Crystal record: Hg2Zn2SeTe3 (Pm)

The starting structure is that of HgTe (F-43m), with 1/4 of the Te replaced by Se and 1/2 of the Hg replaced by Zn in one ordered arrangement.

Method
GPAW relaxed the cell in PBE, with GPAW's PBE PAW data sets, plane waves to 500 eV, Gaussian smearing of 0.02 eV. A copy was also relaxed with the machine-learned potential PET-OMAD-S.

Computing times, on virtual CPUs of a shared server
Method | k-points | One run
PBE (GPAW) | 3×5×2 | 5.1 min on 8 CPUs
PET-OMAD-S | n/a | under 1 s on 1 CPU
One run is the wall time to compute the 16-atom cell from scratch, at fixed geometry with those k-points, plus any analysis of its bands, orbitals and charges, which differs between methods.

Structure
The crystal is monoclinic (Pm). Its primitive cell in POSCAR format:
Hg2Zn2SeTe3
1.0
7.7209 0 0.0006
0 4.449 0
-2.5748 0 14.5914
Zn Se Te Hg
4 2 6 4
Direct
0.7503 0.5 0.7426
0.5104 0.5 0.9958
0.2538 0 0.7521
0.9889 0.5 0.5123
0.6689 0 0.0486
0.7056 0.5 0.5726
0.4433 0.5 0.81
0.1757 0 0.5688
0.928 0.5 0.3256
0.9325 0 0.7994
0.4469 0 0.3187
0.2049 0.5 0.0605
0.9913 0 0.9934
0.5123 0 0.5118
0.2402 0.5 0.2551
0.7471 0 0.2326

Properties
Formation energy (eV/atom): PBE gives −0.338, PET-OMAD-S gives −0.284
Volume per atom (Å³): PBE gives 31.33, PET-OMAD-S gives 29.66

It has no band gap in PBE.

Stability
At 0 K, PET-OMAD-S finds a vibration that is very soft or unstable.